Relaxed structures: Sr2AuN

Films of Sr2AuN with (11-20) faces were cut to different thicknesses. Each has the bulk's composition, and bare surfaces. Indices refer to the conventional cell of the ordered crystal (R-3m). The in-plane lattice was held at the bulk's, and all atoms relaxed.

Sr2AuN (R-3m), relaxed in r2SCAN (our DFT code):
{"group": "R-3m", "cell": {"a": 3.878, "c": 22.315}, "sites": [["Au", "3a", 0, 0, 0], ["N", "3b", 0, 0, 0.5], ["Sr", "6c", 0, 0, 0.2273]]}

Sr2AuN (R-3m), relaxed in rev-vdW-DF2 (CP2K):
{"group": "R-3m", "cell": {"a": 3.894, "c": 22.377}, "sites": [["Au", "3a", 0, 0, 0], ["N", "3b", 0, 0, 0.5], ["Sr", "6c", 0, 0, 0.2279]]}

The (11-20) surface of Sr2AuN (R-3m), 3.8 Å film, relaxed in r2SCAN (our DFT code):
8
Lattice="7.7677 -0.0242 0 -1.9165 6.4386 0 0 0 14.9081" pbc="T T F"
Au -0.958 3.219 6.254
Sr 2.01 1.274 6.559
Sr 3.841 5.141 6.559
N 3.884 -0.012 7.333
N 2.926 3.207 7.575
Sr 4.799 1.921 8.349
Sr 1.052 4.493 8.349
Au 0 0 8.654

The (11-20) surface of Sr2AuN (R-3m), 3.8 Å film, relaxed in PBEsol (our DFT code):
8
Lattice="7.723 0.0001 0 -1.8857 6.3349 0 0 0 14.9081" pbc="T T F"
Au -0.943 3.167 6.324
Sr 2.005 1.26 6.548
Sr 3.832 5.075 6.548
N 3.861 0 7.336
N 2.919 3.168 7.572
Sr 4.775 1.908 8.36
Sr 1.062 4.427 8.36
Au 0 0 8.584

The (11-20) surface of Sr2AuN (R-3m), 3.8 Å film, relaxed in rev-vdW-DF2 (CP2K):
8
Lattice="7.7905 -0.0266 0 -1.9241 6.4639 0 0 0 14.9081" pbc="T T F"
Au -0.962 3.232 6.24
Sr 2.005 1.275 6.532
Sr 3.861 5.163 6.532
N 3.895 -0.013 7.338
N 2.933 3.219 7.57
Sr 4.823 1.931 8.376
Sr 1.043 4.507 8.376
Au 0 0 8.668

The (11-20) surface of Sr2AuN (R-3m), 5.7 Å film, relaxed in r2SCAN (our DFT code):
12
Lattice="7.7677 -0.0242 0 -1.9165 6.4386 0 0 0 16.8161" pbc="T T F"
Au -0.958 3.219 6.243
Sr 2.103 1.496 6.508
Sr 3.748 4.919 6.508
N 3.884 -0.012 6.799
Au 0 0 8.408
Sr 4.966 1.596 8.408
N 2.926 3.207 8.408
Sr 0.885 4.818 8.408
N 3.884 -0.012 10.017
Sr 2.103 1.496 10.308
Sr 3.748 4.919 10.308
Au -0.958 3.219 10.573

The (11-20) surface of Sr2AuN (R-3m), 5.7 Å film, relaxed in PBEsol (our DFT code):
12
Lattice="7.723 0.0001 0 -1.8857 6.3349 0 0 0 16.8161" pbc="T T F"
Au -0.943 3.167 6.311
Sr 2.075 1.493 6.541
Sr 3.762 4.842 6.541
N 3.861 0 6.83
Au 0 0 8.408
Sr 4.952 1.592 8.408
N 2.919 3.168 8.408
Sr 0.886 4.743 8.408
N 3.861 0 9.986
Sr 2.075 1.493 10.275
Sr 3.762 4.842 10.275
Au -0.943 3.167 10.505

The (11-20) surface of Sr2AuN (R-3m), 5.7 Å film, relaxed in rev-vdW-DF2 (CP2K):
12
Lattice="7.7905 -0.0266 0 -1.9241 6.4639 0 0 0 16.8161" pbc="T T F"
Au -0.962 3.232 6.198
Sr 2.092 1.509 6.493
Sr 3.774 4.929 6.493
N 3.895 -0.013 6.813
Au 0 0 8.408
Sr 5.008 1.623 8.408
N 2.933 3.219 8.408
Sr 0.859 4.814 8.408
N 3.895 -0.013 10.003
Sr 2.092 1.509 10.323
Sr 3.774 4.929 10.323
Au -0.962 3.232 10.618

The (11-20) surface of Sr2AuN (R-3m), 7.6 Å film, relaxed in r2SCAN (our DFT code):
16
Lattice="7.7677 -0.0242 0 -1.9165 6.4386 0 0 0 18.7242" pbc="T T F"
Au -0.958 3.219 6.327
Sr 2.111 1.483 6.426
Sr 3.74 4.932 6.426
N 3.884 -0.012 6.994
N 2.926 3.207 8.006
Au 0 0 8.213
Sr 4.889 1.636 8.419
Sr 0.962 4.778 8.419
Sr 1.92 1.559 10.306
Sr 3.931 4.856 10.306
Au -0.958 3.219 10.511
N 3.884 -0.012 10.718
N 2.926 3.207 11.73
Sr 4.698 1.713 12.299
Sr 1.153 4.702 12.299
Au 0 0 12.397

The (11-20) surface of Sr2AuN (R-3m), 7.6 Å film, relaxed in PBEsol (our DFT code):
16
Lattice="7.723 0.0001 0 -1.8857 6.3349 0 0 0 18.7242" pbc="T T F"
Sr 2.102 1.474 6.46
Au -0.943 3.167 6.464
Sr 3.736 4.861 6.46
N 3.861 0 7.041
N 2.919 3.168 8.032
Au 0 0 8.194
Sr 4.871 1.62 8.463
Sr 0.966 4.715 8.463
Sr 1.909 1.547 10.261
Sr 3.929 4.788 10.261
Au -0.943 3.167 10.53
N 3.861 0 10.692
N 2.919 3.168 11.683
Au 0 0 12.26
Sr 4.679 1.694 12.264
Sr 1.159 4.641 12.264

The (11-20) surface of Sr2AuN (R-3m), 7.6 Å film, relaxed in rev-vdW-DF2 (CP2K):
16
Lattice="7.7905 -0.0266 0 -1.9241 6.4639 0 0 0 18.7242" pbc="T T F"
Au -0.962 3.232 6.283
Sr 2.107 1.495 6.391
Sr 3.759 4.942 6.391
N 3.895 -0.013 6.971
N 2.933 3.219 8.025
Au 0 0 8.209
Sr 4.922 1.638 8.418
Sr 0.945 4.8 8.418
Sr 1.907 1.568 10.306
Sr 3.96 4.87 10.306
Au -0.962 3.232 10.515
N 3.895 -0.013 10.699
N 2.933 3.219 11.753
Sr 4.721 1.71 12.333
Sr 1.145 4.727 12.333
Au 0 0 12.441
